Computed properties of CaRh3Ga2 (P6/mmm)

CaRh3Ga2 was derived from LaRh3Ga2 (P6/mmm) by replacing La by Ca.

Method
Our DFT code relaxed the cell in r2SCAN, with our DFT code's soft PAW datasets, plane waves to 500 eV, Gaussian smearing of 0.1 eV. A copy was also relaxed with the hybrid HSE06 (our DFT code).

Computing times, on virtual CPUs of a shared Intel Xeon server
Method | k-points | One run
r2SCAN (our DFT code) | 8×8×10 | 60 s on 1 CPU
mBEEF (VASP) | 8×8×10 | not given
r2SCAN+SOC (our DFT code) | 8×8×10 | 2.4 min on 1 CPU
HSE06 (our DFT code) | 7×7×8 | 83 s on 6 CPUs
HISS+SOC (our DFT code) | 7×7×8 | 3.7 min on 16 CPUs
PBEsol+DMFT (w2dynamics) | 14×10×10 | not given
One run is the wall time to compute the 6-atom cell from scratch, at fixed geometry with those k-points, plus any analysis of its bands, orbitals and charges, which differs between methods. DMFT's k-points and times are for primitive cells, which can have fewer atoms, and one run covers its bands and all the iterations of its loop.

The plasma energy is the unscreened one, from the bands' slopes on the Fermi surface, which was sampled on a fine grid of its own, and not on the k-mesh. It is not the plasmon's energy, which is shifted by transitions between bands. Among metals that have been measured, Drude fits to optical data mostly come within 10% of such values for simple and noble metals. They are up to about 40% lower for transition metals and their compounds, and lower still for strongly correlated ones. The mean over directions is a root mean square, and can be far from the value in any one direction: here the values in the basal plane and along c differ by a factor of up to 2.3. The resistivity is only the part that phonons cause in a perfect, ordered crystal, by the Boltzmann equation with harmonic phonons and no thermal expansion. In tests, half of 74 compounds measured 1.1 to 2 times r2SCAN's value, or 1.2 to 2.1 times PBEsol's, in part from their defects. A quarter measured more, carbides often several times as much, and a few about a third less than was computed. The mean over directions is the inverse of the mean conductivity, and is near a polycrystal's value. HSE06 tends to make a metal's bands too wide and its moments too large, so a GGA is often nearer to measurement.

Properties
Property | Method and value
Formation energy (eV/atom) | r2SCAN gives −0.700, HSE06 gives −0.801
Volume per atom (Å³) | r2SCAN gives 17.10, HSE06 gives 17.12
Resistivity from phonons at 300 K (mean over directions), in μΩ cm | r2SCAN gives 19.1
Drude plasma energy (mean over directions), in eV | r2SCAN gives 5.30

It has no band gap in r2SCAN, and the states at the Fermi level are mainly Rh d. It has none in HSE06 or HISS+SOC either. Dynamical mean-field theory (PBEsol+DMFT in w2dynamics; U = 4.5 eV and J = 0.67 eV on Rh d) describes the paramagnet at 600 K. Such results depend on U and J. The paramagnet is a Fermi liquid. It has a mass enhancement of 1.1 and no large unscreened d moment.

Stability
At 0 K, r2SCAN finds no imaginary vibration in a supercell of 96 atoms.

Structure
The crystal is hexagonal (P6/mmm). Its primitive cell in extended XYZ format, in Å:
6
Lattice="5.6054 0 0 -2.8027 4.8544 0 0 0 3.7699" pbc="T T T"
Ga 0 3.236 0
Ga 2.803 1.618 0
Rh 2.803 0 1.885
Rh 1.401 2.427 1.885
Rh -1.401 2.427 1.885
Ca 0 0 0